Relaxed structures: Zn4Se2TeS

The S and Te atoms of Zn4Se2TeS were arranged in different patterns on the sites that they share. All patterns used one cell of 16 atoms with 4 of these sites, and the atoms and the lattice relaxed.

Zn4Se2TeS (Fmm2), relaxed in r2SCAN (our DFT code):
{"group": "Fmm2", "cell": {"a": 8.076, "b": 8.078, "c": 11.391}, "sites": [["S", "4a", 0, 0, 0.5], ["Se", "8b", 0.25, 0.25, 0.25], ["Te", "4a", 0, 0, 0], ["Zn", "8c", 0, 0.2302, 0.6263], ["Zn", "8d", 0.2302, 0, 0.3737]]}

Zn4Se2TeS (Fmm2), relaxed in PBEsol (VASP):
{"group": "Fmm2", "cell": {"a": 8.031, "b": 8.035, "c": 11.317}, "sites": [["S", "4a", 0, 0, 0.5], ["Se", "8b", 0.25, 0.25, 0.25], ["Te", "4a", 0, 0, 0], ["Zn", "8c", 0, 0.23, 0.6262], ["Zn", "8d", 0.23, 0, 0.3738]]}

Zn4Se2TeS (Pmm2), relaxed in r2SCAN (our DFT code):
{"group": "Pmm2", "cell": {"a": 4.041, "b": 8.097, "c": 5.68}, "sites": [["S", "1c", 0.5, 0, 0.0001], ["Se", "2g", 0, 0.2367, 0.4992], ["Te", "1d", 0.5, 0.5, 0.9987], ["Zn", "1a", 0, 0, 0.2243], ["Zn", "1b", 0, 0.5, 0.2841], ["Zn", "2h", 0.5, 0.2283, 0.7473]]}
